Crystal record: BGaAl2N4 (I-4)

BGaAl2N4 was modelled from InGaAl2N4 (I-4; itself made from InAlN2 by substitution) by replacing In by B.

PBEsol: plane-wave DFT (VASP), gave the structure
PBE0@PBE: hybrid DFT (GPAW), at the PBEsol geometry
PET-OMat-S: machine-learned potential, relaxed for itself

Computing times, on virtual CPUs of a shared Intel Xeon server
Method | k-points | One run
PBEsol (VASP) | 7×7×7 | not given
PBE0@PBE (GPAW) | 4×4×4 | 2.4 min on 2 CPUs
PET-OMat-S | n/a | under 1 s on 1 CPU
One run is the wall time to compute the 8-atom cell from scratch, at fixed geometry with those k-points, plus any analysis of its bands, orbitals and charges, which differs between methods.

For the thermal conductivity, force constants were fitted to randomly displaced supercells, with k-meshes of their own, for the phonons' Boltzmann equation with three-phonon, four-phonon and isotope scattering. The crystal is perfect, ordered and at its 0 K volume, and conduction by electrons is left out. With PBEsol, half of 51 measured crystals came within a fifth and nine in ten within a factor of 1.7, not counting the softest and most anharmonic, for which no value is given. A random alloy can conduct several times less than an ordered one. A learned potential lacks long-range dipole forces, and is typically 10 to 25% from DFT.

data_BGaAl2N4
_symmetry_space_group_name_H-M 'I-4'
_symmetry_Int_Tables_number 82
_cell_length_a 4.233
_cell_length_b 4.233
_cell_length_c 8.373
_cell_angle_alpha 90
_cell_angle_beta 90
_cell_angle_gamma 90
loop_
_atom_site_label
_atom_site_fract_x
_atom_site_fract_y
_atom_site_fract_z
N1 0.2734 0.2146 0.1386
Al1 0 0.5 0.25
Al2 0 0 0
Ga1 0 0 0.5
B1 0.5 0 0.25

At 0 K, PBEsol finds no imaginary vibration at the zone centre.

Property | PBEsol | PBE0@PBE | PET-OMat-S
Band gap (eV) | 2.99 | 4.98 | n/a
Formation energy (eV/atom) | −1.091 | n/a | −0.999
Volume per atom (Å³) | 9.38 | n/a | 9.58
Mean lattice thermal conductivity at 300 K (W/(m K)) | 70.7 | n/a | 56.2

In PBEsol the gap is direct; the valence edge is mainly N p.